Relaxed structures: C5FeSe5

In C5FeSe5, every Fe atom was replaced by Ru or Os. Each began in the structure of C5FeSe5, and the atoms and the lattice relaxed within its symmetry.

C5RuSe5 (C2/c), unstable to distortion according to a learned potential, relaxed in rVV10:
{"group": "C2/c", "cell": {"a": 13.518, "b": 7.789, "c": 11.523, "beta": 114.4}, "sites": [["C", "4e", 0, 0.0846, 0.75], ["C", "8f", 0.0847, 0.2922, 0.4013], ["C", "8f", 0.1087, 0.1467, 0.1777], ["Ru", "4e", 0, 0.1636, 0.25], ["Se", "4e", 0, 0.3039, 0.75], ["Se", "8f", 0.1488, 0.3979, 0.5431], ["Se", "8f", 0.1922, 0.1147, 0.1029]]}

C5OsSe5 (C2/c), unstable to distortion according to a learned potential, relaxed in rVV10:
{"group": "C2/c", "cell": {"a": 13.663, "b": 7.802, "c": 11.385, "beta": 113.56}, "sites": [["C", "4e", 0, 0.0859, 0.75], ["C", "8f", 0.0838, 0.2909, 0.4012], ["C", "8f", 0.1099, 0.1467, 0.1781], ["Os", "4e", 0, 0.1624, 0.25], ["Se", "4e", 0, 0.3049, 0.75], ["Se", "8f", 0.1497, 0.3981, 0.5424], ["Se", "8f", 0.1962, 0.1171, 0.1063]]}

C5OsSe5 (C2/c), held on the lattice of C5FeSe5, relaxed in r2SCAN+rVV10:
{"group": "C2/c", "cell": {"a": 13.566, "b": 7.679, "c": 11.349, "beta": 113.9}, "sites": [["C", "4e", 0, 0.0839, 0.75], ["C", "8f", 0.0838, 0.2931, 0.4011], ["C", "8f", 0.1084, 0.147, 0.1779], ["Os", "4e", 0, 0.1653, 0.25], ["Se", "4e", 0, 0.3035, 0.75], ["Se", "8f", 0.1498, 0.3986, 0.5423], ["Se", "8f", 0.1927, 0.1127, 0.1056]]}

C5OsSe5 (C2/c), held on the lattice of C5FeSe5, relaxed in rVV10:
{"group": "C2/c", "cell": {"a": 13.49, "b": 7.662, "c": 11.28, "beta": 113.52}, "sites": [["C", "4e", 0, 0.0881, 0.75], ["C", "8f", 0.0848, 0.2922, 0.4039], ["C", "8f", 0.1107, 0.1477, 0.1766], ["Os", "4e", 0, 0.1641, 0.25], ["Se", "4e", 0, 0.3109, 0.75], ["Se", "8f", 0.1508, 0.3972, 0.5482], ["Se", "8f", 0.1968, 0.1154, 0.1027]]}
